Computed properties of Pd6Cu5Ge (Cmmm)

The starting structure is a calculated one from the Open Quantum Materials Database.

Structure relaxed by r2SCAN in our DFT code. Also run on that structure: the hybrid HSE06 (our DFT code). Relaxed separately: PBEsol (our DFT code) and the machine-learned potential PET-OMAD-S.

Computing times, on virtual CPUs of a shared AMD EPYC server
Method | k-points | One run
r2SCAN (our DFT code) | 8×8×5 | 1.8 min on 1 CPU
r2SCAN (VASP) | 8×8×5 | not given
PBEsol (our DFT code) | 8×8×5 | 94 s on 1 CPU
r2SCAN+D3(BJ)-ATM (our DFT code) | 8×8×5 | 78 s on 1 CPU
HSE06 (our DFT code) | 8×8×5 | 2.6 min on 12 CPUs
PET-OMAD-S | n/a | under 1 s on 1 CPU
One run is the wall time to compute the 12-atom cell from scratch, at fixed geometry with those k-points, plus any analysis of its bands, orbitals and charges, which differs between methods.

HSE06 tends to make a metal's bands too wide and its moments too large, so a GGA is often nearer to measurement. The density of states is a broadened average over interpolated bands, and can be 20% or more from the value at the Fermi level itself.

The crystal is orthorhombic, Cmmm (No. 65), with a = 4.234 Å, b = 12.711 Å, c = 5.964 Å. Its sites are Cu 2b (0, 1/2, 0), 4i (0, 0.1689, 0), 4j (0, 0.1737, 1/2); Ge 2c (0, 1/2, 1/2); Pd 4k (0, 0, 0.256), 8n (0, 0.3373, 0.251).

At 0 K, PBEsol finds no imaginary vibration at the zone centre, though PET-OMAD-S finds it unstable against strain.

Property | Method and value
Formation energy (eV/atom) | r2SCAN gives −0.251, PBEsol gives −0.255, PET-OMAD-S gives −0.248
Volume per atom (Å³) | r2SCAN gives 13.37, PBEsol gives 13.14, PET-OMAD-S gives 13.16
Bulk modulus (GPa) | PBEsol gives 186
Density of states within 0.4 eV of E_F (states/eV per atom) | r2SCAN gives 0.27, HSE06 gives 0.18, PBEsol gives 0.29
Shear modulus (GPa) | PBEsol gives 46
Debye temperature from elasticity (K) | PBEsol gives 293
Highest phonon at Γ (cm⁻¹) | PBEsol gives 241, PET-OMAD-S gives 234

It has no band gap in r2SCAN. It has none in HSE06 either.